Relaxed structures: CuMn2InSe4

One point defect at a time was put into CuMn2InSe4: Mn vacancy; Cu-on-Mn antisite; Mn interstitial. The perfect cell has 32 atoms. Its lattice was held, and the atoms relaxed.

CuMn2InSe4 (I-42m), spin-polarized, relaxed in r2SCAN:
{"group": "I-42m", "cell": {"a": 5.814, "c": 11.679}, "sites": [["Cu", "2a", 0, 0, 0], ["In", "2b", 0, 0, 0.5], ["Mn", "4d", 0, 0.5, 0.25], ["Se", "8i", 0.2365, 0.2365, 0.1246]]}

A neutral Mn vacancy in CuMn2InSe4 (I-42m), 32-atom cell, spin-polarized, relaxed in r2SCAN:
{"group": "I-4", "cell": {"a": 8.223, "c": 23.358}, "sites": [["Cu", "8g", 0.2429, 0.2523, 0.6234], ["In", "8g", 0.2391, 0.752, 0.6214], ["Mn", "2a", 0, 0, 0], ["Mn", "2c", 0, 0.5, 0.25], ["Mn", "2d", 0, 0.5, 0.75], ["Mn", "4e", 0, 0, 0.2492], ["Mn", "4f", 0, 0.5, 0.5035], ["Se", "8g", 0.011, 0.2531, 0.0626], ["Se", "8g", 0.0116, 0.7504, 0.8139], ["Se", "8g", 0.0131, 0.7518, 0.313], ["Se", "8g", 0.0194, 0.2445, 0.559]]}

A neutral Mn vacancy in CuMn2InSe4 (I-42m), 32-atom cell, spin-polarized, relaxed in PBEsol:
{"group": "I-4", "cell": {"a": 8.074, "c": 23.032}, "sites": [["Cu", "8g", 0.2437, 0.2513, 0.6227], ["In", "8g", 0.2383, 0.7511, 0.6214], ["Mn", "2a", 0, 0, 0], ["Mn", "2c", 0, 0.5, 0.25], ["Mn", "2d", 0, 0.5, 0.75], ["Mn", "4e", 0, 0, 0.2493], ["Mn", "4f", 0, 0.5, 0.5039], ["Se", "8g", 0.0138, 0.2543, 0.0606], ["Se", "8g", 0.0153, 0.7507, 0.8127], ["Se", "8g", 0.0164, 0.7521, 0.3119], ["Se", "8g", 0.0213, 0.2429, 0.556]]}

A neutral Cu-on-Mn antisite in CuMn2InSe4 (I-42m), 32-atom cell, spin-polarized, relaxed in r2SCAN:
{"group": "I-4", "cell": {"a": 8.223, "c": 23.358}, "sites": [["Cu", "2b", 0, 0, 0.5], ["Cu", "8g", 0.2453, 0.2503, 0.6237], ["In", "8g", 0.2447, 0.7527, 0.6232], ["Mn", "2a", 0, 0, 0], ["Mn", "2c", 0, 0.5, 0.25], ["Mn", "2d", 0, 0.5, 0.75], ["Mn", "4e", 0, 0, 0.2488], ["Mn", "4f", 0, 0.5, 0.5016], ["Se", "8g", 0.012, 0.749, 0.814], ["Se", "8g", 0.013, 0.2519, 0.0626], ["Se", "8g", 0.0142, 0.7515, 0.3127], ["Se", "8g", 0.0156, 0.2417, 0.5596]]}

A neutral Cu-on-Mn antisite in CuMn2InSe4 (I-42m), 32-atom cell, spin-polarized, relaxed in PBEsol:
{"group": "I-4", "cell": {"a": 8.074, "c": 23.032}, "sites": [["Cu", "2b", 0, 0, 0.5], ["Cu", "8g", 0.2468, 0.2504, 0.6239], ["In", "8g", 0.2451, 0.7517, 0.6236], ["Mn", "2a", 0, 0, 0], ["Mn", "2c", 0, 0.5, 0.25], ["Mn", "2d", 0, 0.5, 0.75], ["Mn", "4e", 0, 0, 0.2493], ["Mn", "4f", 0, 0.5, 0.5016], ["Se", "8g", 0.0155, 0.7497, 0.8122], ["Se", "8g", 0.0159, 0.2522, 0.0609], ["Se", "8g", 0.0172, 0.7511, 0.3114], ["Se", "8g", 0.0185, 0.2438, 0.5587]]}

A neutral Mn interstitial in CuMn2InSe4 (I-42m), 32-atom cell, spin-polarized, relaxed in r2SCAN:
33
Lattice="5.8144 -5.8144 0 5.8144 5.8144 0 0 5.8144 11.6791" pbc="T T T"
Cu 5.734 0.129 0.04
In 8.659 -2.877 0.098
Cu 6.098 5.49 0.163
Se 7.114 -1.292 1.459
Se 4.372 1.426 1.528
Se 7.518 4.092 1.476
Se 10.676 0.963 1.948
Mn 2.834 -0.004 2.928
Mn 5.81 2.967 2.911
Mn 5.904 -2.876 3.039
Mn 8.704 -0.09 3.044
Se 4.283 -1.485 4.378
Se 7.3 1.538 4.369
Se 1.606 1.546 4.514
Se 4.283 4.2 4.51
Cu 8.608 3.023 5.747
In 5.761 0.063 5.855
In 5.801 5.829 5.864
Cu 2.898 2.921 6.011
Se 4.125 7.38 7.137
Se 1.434 4.317 7.348
Se 7.384 4.365 7.342
Se 4.303 1.564 7.41
Mn 5.538 8.778 8.613
Mn 2.814 5.934 8.682
Mn 5.796 3.057 8.789
Mn 8.625 5.977 8.892
Se 4.402 4.709 10.104
Se 6.888 7.321 10.097
Se 7.127 1.409 10.295
Se 10.188 4.466 10.304
Mn 2.256 3.637 10.769
In 4.123 1.646 11.202

A neutral Mn interstitial in CuMn2InSe4 (I-42m), 32-atom cell, spin-polarized, relaxed in PBEsol:
33
Lattice="5.709 -5.709 0 5.709 5.709 0 0 5.709 11.5162" pbc="T T T"
Cu 5.663 0.145 0.055
In 2.812 2.859 0.107
Cu 5.967 5.409 0.185
Se 7.419 3.969 1.388
Se 6.975 -1.272 1.473
Se 4.325 1.368 1.581
Se 10.427 0.993 1.862
Mn 5.76 2.931 2.846
Mn 2.756 -0.055 2.864
Mn 5.8 -2.848 2.984
Mn 8.558 -0.103 2.984
Se 4.189 -1.501 4.284
Se 7.209 1.523 4.277
Se 1.579 1.493 4.405
Se 4.223 4.106 4.393
Cu 8.464 2.958 5.715
In 5.66 0.056 5.768
In 5.692 5.71 5.827
Cu 2.859 2.848 5.887
Se 4.01 7.222 7.141
Se 4.209 1.55 7.35
Se 1.43 4.184 7.27
Se 7.281 4.273 7.324
Mn 5.435 8.628 8.515
Mn 2.722 5.753 8.605
Mn 5.71 2.966 8.711
Mn 8.494 5.871 8.828
Se 4.361 4.653 9.952
Se 6.784 7.218 9.954
Se 6.992 1.329 10.138
Se 10.031 4.402 10.15
Mn 2.115 3.795 10.464
In 3.922 1.763 10.972
